Relaxed structures: Ru4Al3Ge

In Ru4Al3Ge, every Ge atom was replaced by Si or Sn. Each began in the structure of Ru4Al3Ge, and the atoms and the lattice relaxed within its symmetry.

Ru4Al3Ge (Pmmm), relaxed in PBEsol (our DFT code):
{"group": "Pmmm", "cell": {"a": 2.987, "b": 4.204, "c": 8.405}, "sites": [["Al", "1f", 0.5, 0.5, 0], ["Al", "2s", 0.5, 0, 0.2443], ["Ge", "1h", 0.5, 0.5, 0.5], ["Ru", "1a", 0, 0, 0], ["Ru", "1c", 0, 0, 0.5], ["Ru", "2r", 0, 0.5, 0.2567]]}

Ru4Al3Ge (Pmmm), relaxed in SCAN+rVV10 (VASP):
{"group": "Pmmm", "cell": {"a": 2.97, "b": 4.194, "c": 8.368}, "sites": [["Al", "1f", 0.5, 0.5, 0], ["Al", "2s", 0.5, 0, 0.2448], ["Ge", "1h", 0.5, 0.5, 0.5], ["Ru", "1a", 0, 0, 0], ["Ru", "1c", 0, 0, 0.5], ["Ru", "2r", 0, 0.5, 0.2563]]}

Ru4Al3Ge (Pmmm), relaxed in LAK (VASP):
{"group": "Pmmm", "cell": {"a": 3.022, "b": 4.258, "c": 8.516}, "sites": [["Al", "1f", 0.5, 0.5, 0], ["Al", "2s", 0.5, 0, 0.2435], ["Ge", "1h", 0.5, 0.5, 0.5], ["Ru", "1a", 0, 0, 0], ["Ru", "1c", 0, 0, 0.5], ["Ru", "2r", 0, 0.5, 0.2561]]}

Ru4Al3Ge (Pmmm), relaxed in HSE06 (our DFT code):
{"group": "Pmmm", "cell": {"a": 2.984, "b": 4.195, "c": 8.393}, "sites": [["Al", "1f", 0.5, 0.5, 0], ["Al", "2s", 0.5, 0, 0.2441], ["Ge", "1h", 0.5, 0.5, 0.5], ["Ru", "1a", 0, 0, 0], ["Ru", "1c", 0, 0, 0.5], ["Ru", "2r", 0, 0.5, 0.2566]]}

Ru4Al3Ge (Pmmm), relaxed in HISS+SOC (our DFT code):
{"group": "Pmmm", "cell": {"a": 2.969, "b": 4.181, "c": 8.367}, "sites": [["Al", "1f", 0.5, 0.5, 0], ["Al", "2s", 0.5, 0, 0.2438], ["Ge", "1h", 0.5, 0.5, 0.5], ["Ru", "1a", 0, 0, 0], ["Ru", "1c", 0, 0, 0.5], ["Ru", "2r", 0, 0.5, 0.2569]]}

Ru4Al3Si (Pmmm), relaxed in PBEsol (our DFT code):
{"group": "Pmmm", "cell": {"a": 2.961, "b": 4.181, "c": 8.343}, "sites": [["Al", "1f", 0.5, 0.5, 0], ["Al", "2s", 0.5, 0, 0.2468], ["Ru", "1a", 0, 0, 0], ["Ru", "1c", 0, 0, 0.5], ["Ru", "2r", 0, 0.5, 0.2621], ["Si", "1h", 0.5, 0.5, 0.5]]}

Ru4Al3Si (Pmmm), relaxed in SCAN+rVV10 (VASP):
{"group": "Pmmm", "cell": {"a": 2.942, "b": 4.168, "c": 8.311}, "sites": [["Al", "1f", 0.5, 0.5, 0], ["Al", "2s", 0.5, 0, 0.2476], ["Ru", "1a", 0, 0, 0], ["Ru", "1c", 0, 0, 0.5], ["Ru", "2r", 0, 0.5, 0.2611], ["Si", "1h", 0.5, 0.5, 0.5]]}

Ru4Al3Si (Pmmm), relaxed in LAK (VASP):
{"group": "Pmmm", "cell": {"a": 2.991, "b": 4.231, "c": 8.437}, "sites": [["Al", "1f", 0.5, 0.5, 0], ["Al", "2s", 0.5, 0, 0.2469], ["Ru", "1a", 0, 0, 0], ["Ru", "1c", 0, 0, 0.5], ["Ru", "2r", 0, 0.5, 0.2619], ["Si", "1h", 0.5, 0.5, 0.5]]}

Ru4Al3Si (Pmmm), relaxed in HSE06 (our DFT code):
{"group": "Pmmm", "cell": {"a": 2.96, "b": 4.168, "c": 8.322}, "sites": [["Al", "1f", 0.5, 0.5, 0], ["Al", "2s", 0.5, 0, 0.2472], ["Ru", "1a", 0, 0, 0], ["Ru", "1c", 0, 0, 0.5], ["Ru", "2r", 0, 0.5, 0.2618], ["Si", "1h", 0.5, 0.5, 0.5]]}

Ru4Al3Si (Pmmm), relaxed in HISS+SOC (our DFT code):
{"group": "Pmmm", "cell": {"a": 2.943, "b": 4.159, "c": 8.297}, "sites": [["Al", "1f", 0.5, 0.5, 0], ["Al", "2s", 0.5, 0, 0.2474], ["Ru", "1a", 0, 0, 0], ["Ru", "1c", 0, 0, 0.5], ["Ru", "2r", 0, 0.5, 0.2615], ["Si", "1h", 0.5, 0.5, 0.5]]}

Ru4Al3Sn (Pmmm), relaxed in PBEsol (our DFT code):
{"group": "Pmmm", "cell": {"a": 3.051, "b": 4.285, "c": 8.551}, "sites": [["Al", "1f", 0.5, 0.5, 0], ["Al", "2s", 0.5, 0, 0.2415], ["Ru", "1a", 0, 0, 0], ["Ru", "1c", 0, 0, 0.5], ["Ru", "2r", 0, 0.5, 0.2417], ["Sn", "1h", 0.5, 0.5, 0.5]]}

Ru4Al3Sn (Pmmm), relaxed in SCAN+rVV10 (VASP):
{"group": "Pmmm", "cell": {"a": 3.034, "b": 4.275, "c": 8.531}, "sites": [["Al", "1f", 0.5, 0.5, 0], ["Al", "2s", 0.5, 0, 0.2417], ["Ru", "1a", 0, 0, 0], ["Ru", "1c", 0, 0, 0.5], ["Ru", "2r", 0, 0.5, 0.2413], ["Sn", "1h", 0.5, 0.5, 0.5]]}

Ru4Al3Sn (Pmmm), relaxed in LAK (VASP):
{"group": "Pmmm", "cell": {"a": 3.085, "b": 4.342, "c": 8.669}, "sites": [["Al", "1f", 0.5, 0.5, 0], ["Al", "2s", 0.5, 0, 0.2408], ["Ru", "1a", 0, 0, 0], ["Ru", "1c", 0, 0, 0.5], ["Ru", "2r", 0, 0.5, 0.242], ["Sn", "1h", 0.5, 0.5, 0.5]]}

Ru4Al3Sn (Pmmm), relaxed in HSE06 (our DFT code):
{"group": "Pmmm", "cell": {"a": 3.046, "b": 4.279, "c": 8.549}, "sites": [["Al", "1f", 0.5, 0.5, 0], ["Al", "2s", 0.5, 0, 0.2401], ["Ru", "1a", 0, 0, 0], ["Ru", "1c", 0, 0, 0.5], ["Ru", "2r", 0, 0.5, 0.2433], ["Sn", "1h", 0.5, 0.5, 0.5]]}

Ru4Al3Sn (Pmmm), relaxed in HISS+SOC (our DFT code):
{"group": "Pmmm", "cell": {"a": 3.032, "b": 4.264, "c": 8.525}, "sites": [["Al", "1f", 0.5, 0.5, 0], ["Al", "2s", 0.5, 0, 0.24], ["Ru", "1a", 0, 0, 0], ["Ru", "1c", 0, 0, 0.5], ["Ru", "2r", 0, 0.5, 0.2441], ["Sn", "1h", 0.5, 0.5, 0.5]]}

Ru4Al3Sn (Pmmm), held on the lattice of Ru4Al3Ge, relaxed in r2SCAN (our DFT code):
{"group": "Pmmm", "cell": {"a": 2.993, "b": 4.214, "c": 8.426}, "sites": [["Al", "1f", 0.5, 0.5, 0], ["Al", "2s", 0.5, 0, 0.2419], ["Ru", "1a", 0, 0, 0], ["Ru", "1c", 0, 0, 0.5], ["Ru", "2r", 0, 0.5, 0.2415], ["Sn", "1h", 0.5, 0.5, 0.5]]}

Ru4Al3Sn (Pmmm), held on the lattice of Ru4Al3Ge, relaxed in PBEsol (our DFT code):
{"group": "Pmmm", "cell": {"a": 2.987, "b": 4.204, "c": 8.405}, "sites": [["Al", "1f", 0.5, 0.5, 0], ["Al", "2s", 0.5, 0, 0.2422], ["Ru", "1a", 0, 0, 0], ["Ru", "1c", 0, 0, 0.5], ["Ru", "2r", 0, 0.5, 0.2413], ["Sn", "1h", 0.5, 0.5, 0.5]]}

Ru4Al3Sn (Pmmm), held on the lattice of Ru4Al3Ge, relaxed in SCAN+rVV10 (VASP):
{"group": "Pmmm", "cell": {"a": 2.97, "b": 4.194, "c": 8.368}, "sites": [["Al", "1f", 0.5, 0.5, 0], ["Al", "2s", 0.5, 0, 0.2425], ["Ru", "1a", 0, 0, 0], ["Ru", "1c", 0, 0, 0.5], ["Ru", "2r", 0, 0.5, 0.2406], ["Sn", "1h", 0.5, 0.5, 0.5]]}

Ru4Al3Sn (Pmmm), held on the lattice of Ru4Al3Ge, relaxed in LAK (VASP):
{"group": "Pmmm", "cell": {"a": 3.022, "b": 4.258, "c": 8.515}, "sites": [["Al", "1f", 0.5, 0.5, 0], ["Al", "2s", 0.5, 0, 0.2416], ["Ru", "1a", 0, 0, 0], ["Ru", "1c", 0, 0, 0.5], ["Ru", "2r", 0, 0.5, 0.2415], ["Sn", "1h", 0.5, 0.5, 0.5]]}

Ru4Al3Sn (Pmmm), held on the lattice of Ru4Al3Ge, relaxed in HSE06 (our DFT code):
{"group": "Pmmm", "cell": {"a": 2.984, "b": 4.195, "c": 8.393}, "sites": [["Al", "1f", 0.5, 0.5, 0], ["Al", "2s", 0.5, 0, 0.2409], ["Ru", "1a", 0, 0, 0], ["Ru", "1c", 0, 0, 0.5], ["Ru", "2r", 0, 0.5, 0.2427], ["Sn", "1h", 0.5, 0.5, 0.5]]}

Ru4Al3Sn (Pmmm), held on the lattice of Ru4Al3Ge, relaxed in HISS+SOC (our DFT code):
{"group": "Pmmm", "cell": {"a": 2.97, "b": 4.181, "c": 8.367}, "sites": [["Al", "1f", 0.5, 0.5, 0], ["Al", "2s", 0.5, 0, 0.2408], ["Ru", "1a", 0, 0, 0], ["Ru", "1c", 0, 0, 0.5], ["Ru", "2r", 0, 0.5, 0.2434], ["Sn", "1h", 0.5, 0.5, 0.5]]}
